Orthorhombic Li2AgCl from first principles

This crystal was built from Cs2AgCl (Cmcm) by replacing Cs by Li.

How was it computed?
Structure relaxed by PBEsol in the program VASP. Relaxed separately: GAM (VASP).

Computing times, on virtual CPUs of a shared Intel Xeon server
Method | k-points | One run
PBEsol (VASP) | 10×10×10 | 3.3 min on 2 CPUs
GAM (VASP) | 10×10×10 | 3.7 min on 4 CPUs
HSE06 (VASP) | 6×5×5 | 17 min on 16 CPUs
One run is the wall time to compute the 8-atom cell from scratch, at fixed geometry with those k-points, plus any analysis of its bands, orbitals and charges, which differs between methods.

A machine-learned potential finds that this structure, once disturbed, distorts and gains at least 43 meV per atom. GAM is a nonseparable gradient functional of the Minnesota family, made for molecules, including those with transition metals. The density of states is a broadened average over interpolated bands, and can be 20% or more from the value at the Fermi level itself.

Where are the atoms?
{"space_group": "Cmcm (No. 63)", "abc_angstrom": [3.42, 22.624, 3.566], "angles": [90, 90, 90], "sites": [["Cl", "4c", 0, 0.1942, 0.25], ["Ag", "4c", 0, 0.4549, 0.25], ["Li", "4c", 0, 0.0896, 0.25], ["Li", "4c", 0, 0.3137, 0.25]]}

What does the calculation predict?
Property | Method and value
Formation energy (eV/atom) | PBEsol gives −0.883, GAM gives −0.755
Volume per atom (Å³) | PBEsol gives 17.24, GAM gives 19.73
Density of states at E_F (states/eV per atom) | PBEsol gives 0.14, GAM gives 0.14
Highest phonon at Γ (cm⁻¹) | PBEsol gives 361

It has no band gap in PBEsol. r2SCAN in the program VASP has no result, as its relaxation didn't settle in 14 steps. The machine-learned potential SevenNet-0 has no result, as it relaxes the crystal to another structure.

What is known of its stability?
At 0 K, PBEsol finds it unstable, with imaginary vibration at the zone centre (down to 27i cm⁻¹).